Relaxed structures: Ga3AlPAs3

In Ga3AlPAs3, every P atom was replaced by N or Sb. Each began in the structure of Ga3AlPAs3, and the atoms and the lattice relaxed within its symmetry.

Ga3AlPAs3 (Amm2), relaxed in r2SCAN:
{"group": "Amm2", "cell": {"a": 3.972, "b": 7.943, "c": 11.232}, "sites": [["Al", "2a", 0, 0, 0.9999], ["As", "2b", 0.5, 0, 0.875], ["As", "4d", 0, 0.2499, 0.125], ["Ga", "2a", 0, 0, 0.4958], ["Ga", "4e", 0.5, 0.2453, 0.2521], ["P", "2b", 0.5, 0, 0.3751]]}

Ga3AlPAs3 (Amm2), relaxed in PBEsol:
{"group": "Amm2", "cell": {"a": 3.966, "b": 7.932, "c": 11.216}, "sites": [["Al", "2a", 0, 0, 0.9999], ["As", "2b", 0.5, 0, 0.8747], ["As", "4d", 0, 0.2497, 0.6251], ["Ga", "2a", 0, 0, 0.4956], ["Ga", "4e", 0.5, 0.245, 0.2522], ["P", "2b", 0.5, 0, 0.3752]]}

Ga3AlNAs3 (Amm2), relaxed in r2SCAN:
{"group": "Amm2", "cell": {"a": 3.822, "b": 7.642, "c": 10.781}, "sites": [["Al", "2a", 0, 0, 0.0001], ["As", "2b", 0.5, 0, 0.8719], ["As", "4d", 0, 0.2492, 0.6264], ["Ga", "2a", 0, 0, 0.4764], ["Ga", "4e", 0.5, 0.2181, 0.2636], ["N", "2b", 0.5, 0, 0.3716]]}

Ga3AlNAs3 (Amm2), relaxed in PBEsol:
{"group": "Amm2", "cell": {"a": 3.809, "b": 7.641, "c": 10.768}, "sites": [["Al", "2a", 0, 0, 0.0014], ["As", "2b", 0.5, 0, 0.8712], ["As", "4d", 0, 0.2471, 0.6265], ["Ga", "2a", 0, 0, 0.4741], ["Ga", "4e", 0.5, 0.2171, 0.2641], ["N", "2b", 0.5, 0, 0.3721]]}

Ga3AlNAs3 (Amm2), relaxed in HSE06:
{"group": "Amm2", "cell": {"a": 3.824, "b": 7.651, "c": 10.788}, "sites": [["Al", "2a", 0, 0, 0.9997], ["As", "2b", 0.5, 0, 0.8716], ["As", "4d", 0, 0.2497, 0.6262], ["Ga", "2a", 0, 0, 0.4767], ["Ga", "4e", 0.5, 0.2173, 0.2638], ["N", "2b", 0.5, 0, 0.372]]}

Ga3AlSbAs3 (Amm2), relaxed in PBEsol:
{"group": "Amm2", "cell": {"a": 4.085, "b": 8.176, "c": 11.561}, "sites": [["Al", "2a", 0, 0, 0.9985], ["As", "2b", 0.5, 0, 0.8745], ["As", "4d", 0, 0.2493, 0.125], ["Ga", "2a", 0, 0, 0.5102], ["Ga", "4e", 0.5, 0.2408, 0.7458], ["Sb", "2b", 0.5, 0, 0.3752]]}

Ga3AlSbAs3 (Amm2), relaxed in HSE06:
{"group": "Amm2", "cell": {"a": 4.099, "b": 8.204, "c": 11.602}, "sites": [["Al", "2a", 0, 0, 0.9986], ["As", "2b", 0.5, 0, 0.8749], ["As", "4d", 0, 0.2492, 0.1248], ["Ga", "2a", 0, 0, 0.5099], ["Ga", "4e", 0.5, 0.2409, 0.7459], ["Sb", "2b", 0.5, 0, 0.3752]]}
